Cubic EuTl16Al12 from first principles

The starting structure is that of Mg16LaAl12 (I-43m), with La replaced by Eu, and Mg replaced by Tl.

Method
VASP relaxed the atoms and the lattice in PBE+U, with PBE PAW potentials (Al, Eu, Tl_d), a 520 eV cutoff, Gaussian smearing of 0.1 eV, U = 6 eV on Eu f and 3×3×3 k-points along the computed cell's own vectors. The spins are collinear and spin–orbit coupling is left out, so no moment has an orbital part. An atom's moment is the part within a sphere round it, so the atoms' moments needn't add up to the cell's.

Computing times, on virtual CPUs of a shared Intel Xeon server
Method | k-points | Work | Runs | Total CPU time
PBE+U (VASP) | 3×3×3 | 1 cell of 29 atoms, relaxed | 3 | 3.5 h
A total includes any relaxation, mostly from another method's geometry, and further runs for band edges, spin states, other properties or references, whose cells and meshes can differ.

The PBE+U formation energy is against the pure elements, each relaxed by the same method, and has no fitted corrections. In a test on known compounds, such values lay typically 0.05 eV per atom from measured enthalpies, and over 0.18 in one case of ten.

Structure
The crystal is cubic, I-43m (No. 217), with a = 11.439 Å. These and the sites are of the conventional cell, and the computed one has 29 atoms.

Element | Site | Position | Spin moment in PBE+U (μB)
Al | 24g | 0.0878, 0.0878, 0.7339 | 0.00
Eu | 2a | 0, 0, 0 | 6.74
Tl | 24g | 0.1458, 0.1458, 0.4719 | 0.00
Tl | 8c | 0.1797, 0.1797, 0.1797 | 0.00

Results
Net spin moment of the 29-atom cell: PBE+U gives 7.43 μB
Formation energy: PBE+U gives 0.152 eV/atom
Volume: PBE+U gives 25.81 Å³ per atom

In PBE+U the state given has parallel spins, and no gap or one of under 0.1 eV. Its spins started with sizes of 7 μB on Eu. The crystal was relaxed from a start with parallel spins. No other order was tried, so the true one is left open. The relaxation kept the symmetry of the atoms and their starting spins. Any distortions of under 0.02 Å were then averaged out.

As the formation energy is positive, the crystal is unstable against its elements in this method.